Relaxed structures: CsKRhF6

Shear strain was applied to CsKRhF6 between [0001] and [1-100]. The strain is the decrease of the right angle between them, in hundredths of a radian. Indices refer to the conventional cell of the ordered crystal (P3m1). Only the atoms relaxed in the strained cells.

CsKRhF6 (P3m1), +1.5% shear strain between [0001] and [1-100], spin-polarized, relaxed in r2SCAN (VASP):
{"group": "Cm", "cell": {"a": 10.396, "b": 6.002, "c": 4.87, "beta": 90.86}, "sites": [["Cs", "2a", 0.1663, 0.5, 0.7026], ["F", "2a", 0.1553, 0, 0.7905], ["F", "2a", 0.3478, 0.5, 0.2229], ["F", "4b", 0.0769, 0.2295, 0.2257], ["F", "4b", 0.4214, 0.2656, 0.7856], ["K", "2a", 0.3342, 0, 0.2588], ["Rh", "2a", 0.4998, 0.5, 0.0026]]}

CsKRhF6 (P3m1), +1.5% shear strain between [0001] and [1-100], spin-polarized, relaxed in PBEsol (Quantum ESPRESSO):
{"group": "Cm", "cell": {"a": 10.302, "b": 5.948, "c": 5.094, "beta": 90.86}, "sites": [["Cs", "2a", 0.1662, 0.5, 0.6908], ["F", "2a", 0.1551, 0, 0.8073], ["F", "2a", 0.3457, 0.5, 0.2206], ["F", "4b", 0.0775, 0.2321, 0.2248], ["F", "4b", 0.4215, 0.2657, 0.8025], ["K", "2a", 0.335, 0, 0.2141], ["Rh", "2a", 0.4998, 0.5, 0.0126]]}

CsKRhF6 (P3m1), +3% shear strain between [0001] and [1-100], spin-polarized, relaxed in r2SCAN (VASP):
{"group": "Cm", "cell": {"a": 10.396, "b": 6.002, "c": 4.87, "beta": 91.72}, "sites": [["Cs", "2a", 0.1657, 0.5, 0.703], ["F", "2a", 0.1543, 0, 0.7929], ["F", "2a", 0.3488, 0.5, 0.2218], ["F", "4b", 0.0777, 0.2296, 0.2264], ["F", "4b", 0.4206, 0.2653, 0.7844], ["K", "2a", 0.335, 0, 0.2581], ["Rh", "2a", 0.4997, 0.5, 0.0026]]}

CsKRhF6 (P3m1), +3% shear strain between [0001] and [1-100], spin-polarized, relaxed in PBEsol (Quantum ESPRESSO):
{"group": "Cm", "cell": {"a": 10.303, "b": 5.948, "c": 5.095, "beta": 91.72}, "sites": [["Cs", "2a", 0.1656, 0.5, 0.6914], ["F", "2a", 0.1543, 0, 0.8098], ["F", "2a", 0.3463, 0.5, 0.218], ["F", "4b", 0.078, 0.2322, 0.2259], ["F", "4b", 0.4209, 0.2654, 0.8009], ["K", "2a", 0.3365, 0, 0.2148], ["Rh", "2a", 0.4996, 0.5, 0.0124]]}

CsKRhF6 (P3m1), +4.5% shear strain between [0001] and [1-100], spin-polarized, relaxed in r2SCAN (VASP) (doubtful):
{"group": "Cm", "cell": {"a": 10.398, "b": 6.002, "c": 4.871, "beta": 92.58}, "sites": [["Cs", "2a", 0.1649, 0.5, 0.7042], ["F", "2a", 0.1532, 0, 0.7948], ["F", "2a", 0.3499, 0.5, 0.22], ["F", "4b", 0.0786, 0.2298, 0.2269], ["F", "4b", 0.4197, 0.265, 0.7826], ["K", "2a", 0.3359, 0, 0.2599], ["Rh", "2a", 0.4996, 0.5, 0.0022]]}

CsKRhF6 (P3m1), +4.5% shear strain between [0001] and [1-100], spin-polarized, relaxed in PBEsol (Quantum ESPRESSO):
{"group": "Cm", "cell": {"a": 10.305, "b": 5.948, "c": 5.096, "beta": 92.58}, "sites": [["Cs", "2a", 0.1649, 0.5, 0.6927], ["F", "2a", 0.1534, 0, 0.8121], ["F", "2a", 0.3469, 0.5, 0.2155], ["F", "4b", 0.0785, 0.2323, 0.2268], ["F", "4b", 0.4202, 0.2651, 0.7992], ["K", "2a", 0.3379, 0, 0.2155], ["Rh", "2a", 0.4995, 0.5, 0.0121]]}
